Computed properties of Hf2NbTiC4 (P4mm)

Hf2NbTiC4 was built from Hf2ZrTiC4 (P4mm; itself made from HfC by substitution) by replacing Zr by Nb.

Structure relaxed by PBEsol in a DFT program. Relaxed separately: the machine-learned potential MACE-MPA-0 and r2SCAN.

Computing times, on virtual CPUs of a shared Intel Xeon (Granite Rapids) server
Method | k-points | One run
PBEsol | 12×12×4 | 1.9 min on 1 CPU
r2SCAN | 12×12×4 | 83 s on 1 CPU
MACE-MPA-0 | n/a | under 1 s on 1 CPU
One run is the wall time to compute the 8-atom cell from scratch, at fixed geometry with those k-points, plus any analysis of its bands, orbitals and charges, which differs between methods.

The formation energy's elemental references include diamond-cubic C. The resistivity is only the part that phonons cause in a perfect, ordered crystal, by the Boltzmann equation with harmonic phonons and no thermal expansion. In tests, half of 39 compounds measured 1.2 to 2 times PBEsol's, in part from their defects. A third measured more, carbides often several times as much, and a few somewhat less. Spin-orbit coupling is left out, and can matter with Hf: in tests with Ta, W, Re, Ir and Pt, leaving it out put the resistivity 4 to 36% low. The mean over directions is the inverse of the mean conductivity, and is near a polycrystal's value.

The crystal is tetragonal (P4mm). Its primitive cell in fractional coordinates:
a, b, c = 3.185, 3.185, 8.968 Å; α, β, γ = 90°, 90°, 90°
C 0 0 0.2453
C 0.5 0.5 0.5075
C 0 0 0.755
C 0.5 0.5 0.9922
Ti 0.5 0.5 0.7521
Nb 0 0 0.9934
Hf 0.5 0.5 0.2483
Hf 0 0 0.5062

At 0 K, PBEsol finds no imaginary vibration in a supercell of 144 atoms.

Property | Method and value
Formation energy (eV/atom) | PBEsol gives −0.879, MACE-MPA-0 gives −0.857, r2SCAN gives −0.995
Volume per atom (Å³) | PBEsol gives 11.37, MACE-MPA-0 gives 11.74, r2SCAN gives 11.63
Resistivity from phonons at 300 K (mean over directions), in μΩ cm | PBEsol gives 21.0
Bulk modulus (GPa) | PBEsol gives 268, MACE-MPA-0 gives 274, r2SCAN gives 262

It has no band gap in PBEsol.